Relaxed structures: TiCr2

The amount of Ag in TiCr2 was varied, by putting it in place of one Ti atom in cells of 24 and 12 atoms. In each cell the atoms and the lattice relaxed.

TiCr2 (Fd-3m), relaxed in rMS-RPBEl (VASP):
{"group": "Fd-3m", "origin": 2, "cell": {"a": 6.811}, "sites": [["Cr", "16d", 0, 0, 0.5], ["Ti", "8a", 0.125, 0.125, 0.125]]}

TiCr2 (Fd-3m), relaxed in SCAN (VASP):
{"group": "Fd-3m", "origin": 2, "cell": {"a": 6.781}, "sites": [["Cr", "16d", 0, 0, 0.5], ["Ti", "8a", 0.125, 0.125, 0.125]]}

Ag substituting for Ti in TiCr2 (Fd-3m), 12.5% Ag, relaxed in r2SCAN (VASP):
{"group": "P-43m", "cell": {"a": 6.81}, "sites": [["Ag", "1b", 0.5, 0.5, 0.5], ["Cr", "4e", 0.1262, 0.1262, 0.8738], ["Cr", "12i", 0.1222, 0.3739, 0.6261], ["Ti", "3d", 0, 0, 0.5], ["Ti", "4e", 0.2489, 0.2489, 0.2489]]}

Ag substituting for Ti in TiCr2 (Fd-3m), 12.5% Ag, relaxed in PBEsol (VASP):
{"group": "P-43m", "cell": {"a": 6.775}, "sites": [["Ag", "1b", 0.5, 0.5, 0.5], ["Cr", "4e", 0.1259, 0.1259, 0.8741], ["Cr", "12i", 0.1227, 0.3741, 0.6259], ["Ti", "3d", 0, 0, 0.5], ["Ti", "4e", 0.2488, 0.2488, 0.2488]]}

Ag substituting for Ti in TiCr2 (Fd-3m), 12.5% Ag, relaxed in rMS-RPBEl (VASP):
{"group": "P-43m", "cell": {"a": 6.814}, "sites": [["Ag", "1b", 0.5, 0.5, 0.5], ["Cr", "4e", 0.1264, 0.1264, 0.8736], ["Cr", "12i", 0.1225, 0.3741, 0.6259], ["Ti", "3d", 0, 0, 0.5], ["Ti", "4e", 0.2491, 0.2491, 0.2491]]}

Ag substituting for Ti in TiCr2 (Fd-3m), 12.5% Ag, relaxed in SCAN (VASP):
{"group": "P-43m", "cell": {"a": 6.777}, "sites": [["Ag", "1b", 0.5, 0.5, 0.5], ["Cr", "4e", 0.1264, 0.1264, 0.8736], ["Cr", "12i", 0.1222, 0.3739, 0.6261], ["Ti", "3d", 0, 0, 0.5], ["Ti", "4e", 0.2496, 0.2496, 0.2496]]}

Ag substituting for Ti in TiCr2 (Fd-3m), 25% Ag, relaxed in r2SCAN (VASP):
{"group": "P-4m2", "cell": {"a": 4.812, "c": 6.824}, "sites": [["Ag", "1a", 0, 0, 0], ["Cr", "4j", 0, 0.2555, 0.3766], ["Cr", "4k", 0.2574, 0.5, 0.1269], ["Ti", "1c", 0.5, 0.5, 0.5], ["Ti", "2g", 0, 0.5, 0.7491]]}

Ag substituting for Ti in TiCr2 (Fd-3m), 25% Ag, relaxed in PBEsol (VASP):
{"group": "P-4m2", "cell": {"a": 4.787, "c": 6.791}, "sites": [["Ag", "1a", 0, 0, 0], ["Cr", "4j", 0, 0.2539, 0.3764], ["Cr", "4k", 0.2568, 0.5, 0.1276], ["Ti", "1c", 0.5, 0.5, 0.5], ["Ti", "2g", 0, 0.5, 0.749]]}

Ag substituting for Ti in TiCr2 (Fd-3m), 25% Ag, relaxed in rMS-RPBEl (VASP):
{"group": "P-4m2", "cell": {"a": 4.815, "c": 6.824}, "sites": [["Ag", "1a", 0, 0, 0], ["Cr", "4j", 0, 0.2553, 0.3763], ["Cr", "4k", 0.2573, 0.5, 0.1267], ["Ti", "1c", 0.5, 0.5, 0.5], ["Ti", "2g", 0, 0.5, 0.7505]]}

Ag substituting for Ti in TiCr2 (Fd-3m), 25% Ag, relaxed in SCAN (VASP):
{"group": "P-4m2", "cell": {"a": 4.786, "c": 6.8}, "sites": [["Ag", "1a", 0, 0, 0], ["Cr", "4j", 0, 0.2558, 0.3763], ["Cr", "4k", 0.2579, 0.5, 0.127], ["Ti", "1c", 0.5, 0.5, 0.5], ["Ti", "2g", 0, 0.5, 0.7514]]}
